Relaxed structures: MnCdPI

Films of MnCdPI with (11-20) faces were cut to different thicknesses. Each has the bulk's composition, and bare surfaces. Indices refer to the conventional cell of the ordered crystal (P3m1). The in-plane lattice was held at the bulk's, and all atoms relaxed.

The (11-20) surface of MnCdPI (P3m1), 3.9 Å film, spin-polarized, relaxed in PBE (GPAW):
8
Lattice="7.1828 0 0 0 6.7624 0 0 0 14.9533" pbc="T T F"
I 5.697 2.074 5.954
P 1.686 5.033 6.327
Cd 3.056 2.917 6.893
Mn 0.336 0.119 7.276
Mn 0.336 3.5 7.677
Cd 3.056 6.298 8.061
P 1.686 1.652 8.626
I 5.697 5.455 8.999

The (11-20) surface of MnCdPI (P3m1), 5.9 Å film, spin-polarized, relaxed in PBE (GPAW) (doubtful: the cells may differ in a second way, such as a distortion that only some of them made, so their differences needn't come from the stated change):
12
Lattice="7.1828 0 0 0 6.7624 0 0 0 16.9066" pbc="T T F"
I 5.717 2.529 5.207
P 1.796 4.922 6.719
Cd 3.513 3.022 6.985
Mn 0.223 3.274 7.139
Cd 3.101 0.492 8.453
P 0.539 1.413 8.453
I 5.407 5.341 8.453
Mn 0.779 5.834 8.453
Mn 0.223 3.274 9.768
Cd 3.513 3.022 9.921
P 1.796 4.922 10.187
I 5.717 2.529 11.7

The (11-20) surface of MnCdPI (P3m1), 7.8 Å film, spin-polarized, relaxed in PBE (GPAW) (doubtful: the cells may differ in a second way, such as a distortion that only some of them made, so their differences needn't come from the stated change):
16
Lattice="7.1828 0 0 0 6.7624 0 0 0 18.8599" pbc="T T F"
I 4.621 1.725 4.779
P 1.531 5.206 6.344
Cd 2.891 3.041 6.647
Cd 3.762 6.632 6.738
I 5.267 4.441 8.121
Mn 0.729 4.134 8.231
Mn 1.503 6.615 8.166
P 1.244 2.018 8.756
P 1.244 5.399 10.104
Mn 0.729 0.753 10.629
I 5.267 1.06 10.739
Mn 1.503 3.233 10.694
Cd 3.762 3.251 12.122
Cd 2.891 6.422 12.213
P 1.531 1.825 12.516
I 4.621 5.107 14.081
